Ru4Ni4Ge3Si5 (Pm)

This crystal was derived from Co4Ni4Ge3Si5 (Pm; itself made from NiSi by substitution) by replacing Co by Ru.

Method
The geometry is from PBEsol (420 eV cutoff) under symmetry constraints. Values from the machine-learned potential MACE-MPA-0 and r2SCAN follow a separate relaxation.

Computing times, on virtual CPUs of a shared Intel Xeon (Granite Rapids) server
Method | k-points | One run
PBEsol | 6×11×3 | 2.2 min on 4 CPUs
r2SCAN | 6×11×3 | 2.4 min on 4 CPUs
MACE-MPA-0 | n/a | under 1 s on 1 CPU
One run is the wall time to compute the 16-atom cell from scratch, at fixed geometry with those k-points, plus any analysis of its bands, orbitals and charges, which differs between methods.

The density of states is a broadened average over interpolated bands, and can be 20% or more from the value at the Fermi level itself. The properties listed below are for a state with no moment on Ni.

Properties
Method | Formation energy (eV/atom) | Volume per atom (Å³) | Bulk modulus (GPa) | Density of states within 0.4 eV of E_F (states/eV per atom)
PBEsol | −0.514 | 13.04 | n/a | 0.33
MACE-MPA-0 | −0.444 | 13.58 | 166 | n/a
r2SCAN | −0.446 | 13.19 | n/a | 0.30

It has no band gap in PBEsol, and the states at the Fermi level are mainly Ru d and Ni d.

Stability
At 0 K, MACE-MPA-0 finds no imaginary vibration in a supercell of 32 atoms.

Structure
The crystal is monoclinic (Pm). Its primitive cell in fractional coordinates:
a, b, c = 6.155, 3.017, 11.233 Å; α, β, γ = 90°, 90.14°, 90°
Si 0.4426 0.5 0.0947
Si 0.9369 0 0.1574
Si 0.0547 0.5 0.3414
Si 0.56 0 0.9161
Si 0.0508 0.5 0.8493
Ru 0.3058 0 0.2501
Ru 0.6893 0.5 0.7617
Ru 0.3058 0 0.7485
Ru 0.1907 0 0.0002
Ni 0.7039 0.5 0.243
Ni 0.7974 0.5 0.0094
Ni 0.1853 0 0.4902
Ni 0.8171 0.5 0.4961
Ge 0.5807 0 0.3999
Ge 0.4378 0.5 0.5891
Ge 0.941 0 0.653